Relaxed structures: Sr2NCl

In Sr2NCl, one Sr atom in 14 was replaced by Cu or In. All runs used one cell of 28 atoms, in which the atoms and the lattice relaxed.

Cu substituting for Sr in Sr2NCl (R-3m), 1 in 14, spin-polarized, relaxed in PBE (VASP):
{"group": "R3", "cell": {"a": 10.186, "c": 21.531}, "sites": [["Cl", "3a", 0, 0, 0.2876], ["Cl", "9b", 0.0451, 0.2383, 0.947], ["Cl", "9b", 0.1422, 0.7115, 0.2847], ["Cu", "3a", 0, 0, 0.101], ["N", "3a", 0, 0, 0.7824], ["N", "9b", 0.0535, 0.2405, 0.4492], ["N", "9b", 0.1567, 0.7113, 0.7878], ["Sr", "3a", 0, 0, 0.511], ["Sr", "9b", 0.0484, 0.2436, 0.1853], ["Sr", "9b", 0.0512, 0.2476, 0.7193], ["Sr", "9b", 0.1418, 0.7113, 0.5133], ["Sr", "9b", 0.1433, 0.7271, 0.0525]]}

In substituting for Sr in Sr2NCl (R-3m), 1 in 14, spin-polarized, relaxed in PBE (VASP):
{"group": "R3", "cell": {"a": 10.264, "c": 21.563}, "sites": [["Cl", "3a", 0, 0, 0.4272], ["Cl", "9b", 0.044, 0.8085, 0.0953], ["Cl", "9b", 0.1351, 0.4218, 0.4346], ["In", "3a", 0, 0, 0.6351], ["N", "3a", 0, 0, 0.9311], ["N", "9b", 0.0469, 0.8166, 0.5904], ["N", "9b", 0.1457, 0.4277, 0.9312], ["Sr", "3a", 0, 0, 0.2021], ["Sr", "9b", 0.0462, 0.8102, 0.8664], ["Sr", "9b", 0.0564, 0.8104, 0.3274], ["Sr", "9b", 0.138, 0.4225, 0.6604], ["Sr", "9b", 0.1391, 0.4229, 0.1958]]}
